Crystal record: ZrMoSi4 (P2)

The starting structure is that of TaSi2 (P6_422), with Ta replaced by equal parts of Zr and Mo in one ordered arrangement.

Method
Structure relaxed by PBE in the program Quantum ESPRESSO. Relaxed separately: the machine-learned potential SevenNet-l3i5.

Computing times, on virtual CPUs of a shared server
Method | k-points | One run
PBE (Quantum ESPRESSO) | 6×5×4 | 8.2 min on 8 CPUs
revTPSS (VASP) | 6×5×4 | not given
SevenNet-l3i5 | n/a | 1.6 s on 1 CPU
One run is the wall time to compute the 18-atom cell from scratch, at fixed geometry with those k-points, plus any analysis of its bands, orbitals and charges, which differs between methods.

The density of states is a broadened average over interpolated bands, and can be 20% or more from the value at the Fermi level itself. The k-mesh alone can make changes of about 3% in the density of states, so its trend here is hardly resolved.

Properties
Property | Method and value
Formation energy (eV/atom) | PBE gives −0.478, SevenNet-l3i5 gives −0.506
Volume per atom (Å³) | PBE gives 15.03, SevenNet-l3i5 gives 15.01
Bulk modulus (GPa) | SevenNet-l3i5 gives 156
Density of states within 0.4 eV of E_F (states/eV per atom) | PBE gives 0.32

It has no band gap in PBE, and the states at the Fermi level are mainly Mo d and Zr d.

Stability
At 0 K, SevenNet-l3i5 finds no imaginary vibration in a supercell of 72 atoms.

Structure
{"space_group": "P2 (No. 3)", "abc_angstrom": [4.815, 6.647, 8.454], "angles": [90, 90.46, 90], "sites": [["Si", "2e", 0.0081, 0.9936, 0.3316], ["Si", "2e", 0.484, 0.3357, 0.3294], ["Si", "2e", 0.2592, 0.6731, 0.4133], ["Si", "2e", 0.4916, 0.991, 0.1797], ["Si", "2e", 0.0148, 0.3407, 0.1757], ["Si", "2e", 0.2516, 0.6663, 0.0905], ["Zr", "1b", 0, 0.3351, 0.5], ["Zr", "1c", 0.5, 0.3282, 0], ["Zr", "1a", 0, 0.0012, 0], ["Mo", "2e", 0.2447, 0.6657, 0.7461], ["Mo", "1d", 0.5, 0.0034, 0.5]]}